Relaxed structures: HfSi2N4

Hydrostatic pressure was applied to HfSi2N4. The atoms and the lattice relaxed at each pressure.

HfSi2N4 (Cc), at 2 GPa, relaxed in PBEsol (VASP):
{"group": "Cc", "cell": {"a": 6.178, "b": 9.557, "c": 5.667, "beta": 118.71}, "sites": [["Hf", "4a", 0.2034, 0.4168, 0.7762], ["N", "4a", 0.2324, 0.2247, 0.9848], ["N", "4a", 0.268, 0.2273, 0.5281], ["N", "4a", 0.4873, 0.0055, 0.9011], ["N", "4a", 0.488, 0.4848, 0.6354], ["Si", "4a", 0.086, 0.1908, 0.1677], ["Si", "4a", 0.235, 0.1049, 0.7566]]}

HfSi2N4 (Cc), at 4 GPa, relaxed in PBEsol (VASP):
{"group": "Cc", "cell": {"a": 6.155, "b": 9.526, "c": 5.654, "beta": 118.75}, "sites": [["Hf", "4a", 0.2027, 0.4165, 0.7747], ["N", "4a", 0.2352, 0.2246, 0.9869], ["N", "4a", 0.268, 0.2276, 0.5283], ["N", "4a", 0.4859, 0.0042, 0.9008], ["N", "4a", 0.4869, 0.4848, 0.6348], ["Si", "4a", 0.0869, 0.1907, 0.1682], ["Si", "4a", 0.2345, 0.1049, 0.7563]]}

HfSi2N4 (Cc), at 6 GPa, relaxed in PBEsol (VASP):
{"group": "Cc", "cell": {"a": 6.131, "b": 9.495, "c": 5.642, "beta": 118.79}, "sites": [["Hf", "4a", 0.2019, 0.4163, 0.7733], ["N", "4a", 0.238, 0.2245, 0.9889], ["N", "4a", 0.2681, 0.2279, 0.5285], ["N", "4a", 0.4844, 0.0029, 0.9004], ["N", "4a", 0.4858, 0.4849, 0.6343], ["Si", "4a", 0.0878, 0.1906, 0.1688], ["Si", "4a", 0.234, 0.1049, 0.7559]]}
